Computed properties of Ba3PtO4 (R-3c)

This crystal was modelled from Ba3NiO4 (R-3c) by replacing Ni by Pt.

How was it computed?
The geometry is from r2SCAN (VASP, 520 eV cutoff) under symmetry constraints. Values from PBEsol (VASP) and the machine-learned potential PET-OMat-S follow a separate relaxation.

Computing times, on virtual CPUs of a shared Intel Xeon server
Method | k-points | One run
r2SCAN (VASP) | 5×5×5 | not given
r2SCAN (GPAW) | 5×5×5 | 21 min on 8 CPUs
PBEsol (VASP) | 5×5×5 | not given
TASK (VASP) | 5×5×5 | not given
HSE06 (VASP) | 3×3×3 | not given
HSE12s (VASP) | 3×3×3 | not given
PET-OMat-S | n/a | under 1 s on 1 CPU
One run is the wall time to compute the 16-atom cell from scratch, at fixed geometry with those k-points, plus any analysis of its bands, orbitals and charges, which differs between methods.

A machine-learned potential finds that this structure, once disturbed, distorts and gains at least 33 meV per atom. The density of states is a broadened average over interpolated bands, and can be 20% or more from the value at the Fermi level itself.

Where are the atoms?
The crystal is trigonal, R-3c (No. 167, hexagonal axes), with a = 7.984 Å, c = 16.566 Å. Its sites are O 6b (0, 0, 0), 18e (0, 0.7486, 1/4); Pt 6a (0, 0, 1/4); Ba 18e (0, 0.4160, 1/4).

What does the calculation predict?
Formation energy (eV/atom): r2SCAN gives −2.124, PBEsol gives −1.993
Volume per atom (Å³): r2SCAN gives 19.05, PBEsol gives 18.43, PET-OMat-S gives 20.06
Density of states within 0.4 eV of E_F (states/eV per atom): r2SCAN gives 0.67, PBEsol gives 0.67

It has no band gap in r2SCAN, and the states at the Fermi level are mainly Pt d and O p.

What is known of its stability?
At 0 K, PET-OMat-S finds it unstable, with imaginary vibration at the zone centre (down to 146i cm⁻¹).